Relaxed structures: Cu2CdGeSe2Te2

Biaxial strain was applied to Cu2CdGeSe2Te2 in the (010) plane. Positive strain is tensile. Indices refer to the conventional cell of the ordered crystal (C2). The atoms and the rest of the lattice relaxed, so that the only stress is the imposed one.

Cu2CdGeSe2Te2 (C2), relaxed in HSE06 (VASP):
{"group": "C2", "cell": {"a": 12.936, "b": 5.998, "c": 5.987, "beta": 116.49}, "sites": [["Cd", "2a", 0, 0.4886, 0], ["Cu", "4c", 0.25, 0.498, 0.7227], ["Ge", "2b", 0, 0.0221, 0.5], ["Se", "4c", 0.1301, 0.2368, 0.3973], ["Te", "4c", 0.1385, 0.7739, 0.8681]]}

Cu2CdGeSe2Te2 (C2), relaxed in GAM (VASP):
{"group": "C2", "cell": {"a": 13.367, "b": 6.181, "c": 6.168, "beta": 116.55}, "sites": [["Cd", "2a", 0, 0.4905, 0], ["Cu", "4c", 0.2499, 0.498, 0.7282], ["Ge", "2b", 0, 0.0233, 0.5], ["Se", "4c", 0.1297, 0.235, 0.3983], ["Te", "4c", 0.1373, 0.774, 0.8659]]}

Cu2CdGeSe2Te2 (C2), -0.8% biaxial strain in the (010) plane, relaxed in HSE06 (VASP):
{"group": "C2", "cell": {"a": 12.832, "b": 6.055, "c": 5.94, "beta": 116.48}, "sites": [["Cd", "2a", 0, 0.4895, 0], ["Cu", "4c", 0.249, 0.4973, 0.7215], ["Ge", "2b", 0, 0.0226, 0.5], ["Se", "4c", 0.1303, 0.2362, 0.3964], ["Te", "4c", 0.1388, 0.7745, 0.8685]]}

Cu2CdGeSe2Te2 (C2), -0.8% biaxial strain in the (010) plane, relaxed in PBEsol (VASP):
{"group": "C2", "cell": {"a": 12.713, "b": 6.004, "c": 5.886, "beta": 116.65}, "sites": [["Cd", "2a", 0, 0.4905, 0], ["Cu", "4c", 0.2493, 0.4954, 0.7222], ["Ge", "2b", 0, 0.0263, 0.5], ["Se", "4c", 0.1352, 0.2395, 0.3956], ["Te", "4c", 0.1418, 0.7707, 0.8727]]}

Cu2CdGeSe2Te2 (C2), -0.8% biaxial strain in the (010) plane, relaxed in r2SCAN (VASP):
{"group": "C2", "cell": {"a": 12.808, "b": 6.043, "c": 5.927, "beta": 116.6}, "sites": [["Cd", "2a", 0, 0.4879, 0], ["Cu", "4c", 0.2495, 0.4973, 0.7238], ["Ge", "2b", 0, 0.0247, 0.5], ["Se", "4c", 0.1337, 0.2379, 0.3982], ["Te", "4c", 0.1401, 0.7724, 0.8711]]}

Cu2CdGeSe2Te2 (C2), -0.8% biaxial strain in the (010) plane, relaxed in GAM (VASP):
{"group": "C2", "cell": {"a": 13.261, "b": 6.234, "c": 6.118, "beta": 116.55}, "sites": [["Cd", "2a", 0, 0.4908, 0], ["Cu", "4c", 0.2493, 0.4978, 0.7275], ["Ge", "2b", 0, 0.0236, 0.5], ["Se", "4c", 0.1301, 0.2345, 0.398], ["Te", "4c", 0.1376, 0.7744, 0.8663]]}

Cu2CdGeSe2Te2 (C2), -1.6% biaxial strain in the (010) plane, relaxed in HSE06 (VASP):
{"group": "C2", "cell": {"a": 12.728, "b": 6.111, "c": 5.892, "beta": 116.48}, "sites": [["Cd", "2a", 0, 0.4901, 0], ["Cu", "4c", 0.248, 0.4968, 0.7207], ["Ge", "2b", 0, 0.0231, 0.5], ["Se", "4c", 0.1307, 0.2355, 0.3957], ["Te", "4c", 0.1391, 0.775, 0.8687]]}

Cu2CdGeSe2Te2 (C2), -1.6% biaxial strain in the (010) plane, relaxed in PBEsol (VASP):
{"group": "C2", "cell": {"a": 12.61, "b": 6.064, "c": 5.839, "beta": 116.65}, "sites": [["Cd", "2a", 0, 0.491, 0], ["Cu", "4c", 0.248, 0.4952, 0.721], ["Ge", "2b", 0, 0.0265, 0.5], ["Se", "4c", 0.1355, 0.2386, 0.3947], ["Te", "4c", 0.142, 0.7714, 0.8732]]}

Cu2CdGeSe2Te2 (C2), -1.6% biaxial strain in the (010) plane, relaxed in r2SCAN (VASP):
{"group": "C2", "cell": {"a": 12.704, "b": 6.102, "c": 5.879, "beta": 116.6}, "sites": [["Cd", "2a", 0, 0.4888, 0], ["Cu", "4c", 0.248, 0.497, 0.7218], ["Ge", "2b", 0, 0.0248, 0.5], ["Se", "4c", 0.1338, 0.237, 0.3971], ["Te", "4c", 0.1405, 0.7731, 0.8717]]}

Cu2CdGeSe2Te2 (C2), -1.6% biaxial strain in the (010) plane, relaxed in GAM (VASP):
{"group": "C2", "cell": {"a": 13.154, "b": 6.287, "c": 6.069, "beta": 116.55}, "sites": [["Cd", "2a", 0, 0.4908, 0], ["Cu", "4c", 0.2487, 0.4977, 0.727], ["Ge", "2b", 0, 0.0237, 0.5], ["Se", "4c", 0.1304, 0.2341, 0.3979], ["Te", "4c", 0.1378, 0.7748, 0.8669]]}

Cu2CdGeSe2Te2 (C2), -2.4% biaxial strain in the (010) plane, relaxed in HSE06 (VASP):
{"group": "C2", "cell": {"a": 12.625, "b": 6.169, "c": 5.844, "beta": 116.48}, "sites": [["Cd", "2a", 0, 0.4907, 0], ["Cu", "4c", 0.2467, 0.4964, 0.7194], ["Ge", "2b", 0, 0.0234, 0.5], ["Se", "4c", 0.131, 0.2348, 0.3948], ["Te", "4c", 0.1394, 0.7757, 0.8693]]}

Cu2CdGeSe2Te2 (C2), -2.4% biaxial strain in the (010) plane, relaxed in PBEsol (VASP):
{"group": "C2", "cell": {"a": 12.508, "b": 6.124, "c": 5.791, "beta": 116.65}, "sites": [["Cd", "2a", 0, 0.4917, 0], ["Cu", "4c", 0.2466, 0.4949, 0.7195], ["Ge", "2b", 0, 0.0267, 0.5], ["Se", "4c", 0.1357, 0.2378, 0.3937], ["Te", "4c", 0.1423, 0.7721, 0.8737]]}

Cu2CdGeSe2Te2 (C2), -2.4% biaxial strain in the (010) plane, relaxed in r2SCAN (VASP):
{"group": "C2", "cell": {"a": 12.601, "b": 6.159, "c": 5.831, "beta": 116.6}, "sites": [["Cd", "2a", 0, 0.4893, 0], ["Cu", "4c", 0.2471, 0.4967, 0.7213], ["Ge", "2b", 0, 0.0251, 0.5], ["Se", "4c", 0.1341, 0.2364, 0.3966], ["Te", "4c", 0.1407, 0.7736, 0.872]]}

Cu2CdGeSe2Te2 (C2), -2.4% biaxial strain in the (010) plane, relaxed in GAM (VASP):
{"group": "C2", "cell": {"a": 13.047, "b": 6.339, "c": 6.019, "beta": 116.55}, "sites": [["Cd", "2a", 0, 0.4909, 0], ["Cu", "4c", 0.248, 0.4975, 0.7264], ["Ge", "2b", 0, 0.0238, 0.5], ["Se", "4c", 0.1308, 0.2337, 0.3976], ["Te", "4c", 0.1381, 0.7753, 0.8673]]}

Cu2CdGeSe2Te2 (C2), -2.4% biaxial strain in the (010) plane, other dimensions held, relaxed in HSE06 (VASP):
{"group": "C2", "cell": {"a": 12.625, "b": 5.999, "c": 5.844, "beta": 116.48}, "sites": [["Cd", "2a", 0, 0.4917, 0], ["Cu", "4c", 0.2485, 0.4956, 0.7197], ["Ge", "2b", 0, 0.0235, 0.5], ["Se", "4c", 0.1308, 0.2365, 0.3944], ["Te", "4c", 0.1399, 0.7743, 0.869]]}

Cu2CdGeSe2Te2 (C2), -2.4% biaxial strain in the (010) plane, other dimensions held, relaxed in PBEsol (VASP):
{"group": "C2", "cell": {"a": 12.508, "b": 5.943, "c": 5.791, "beta": 116.65}, "sites": [["Cd", "2a", 0, 0.4952, 0], ["Cu", "4c", 0.2485, 0.4919, 0.7201], ["Ge", "2b", 0, 0.0283, 0.5], ["Se", "4c", 0.1349, 0.2391, 0.3913], ["Te", "4c", 0.1427, 0.7712, 0.8713]]}

Cu2CdGeSe2Te2 (C2), -2.4% biaxial strain in the (010) plane, other dimensions held, relaxed in r2SCAN (VASP):
{"group": "C2", "cell": {"a": 12.601, "b": 5.986, "c": 5.831, "beta": 116.6}, "sites": [["Cd", "2a", 0, 0.4899, 0], ["Cu", "4c", 0.2485, 0.4957, 0.7219], ["Ge", "2b", 0, 0.0258, 0.5], ["Se", "4c", 0.134, 0.2377, 0.3961], ["Te", "4c", 0.1407, 0.7726, 0.8712]]}

Cu2CdGeSe2Te2 (C2), -2.4% biaxial strain in the (010) plane, other dimensions held, relaxed in GAM (VASP):
{"group": "C2", "cell": {"a": 13.047, "b": 6.181, "c": 6.019, "beta": 116.55}, "sites": [["Cd", "2a", 0, 0.4917, 0], ["Cu", "4c", 0.2488, 0.4967, 0.7256], ["Ge", "2b", 0, 0.0239, 0.5], ["Se", "4c", 0.1308, 0.235, 0.3971], ["Te", "4c", 0.1384, 0.7744, 0.8672]]}
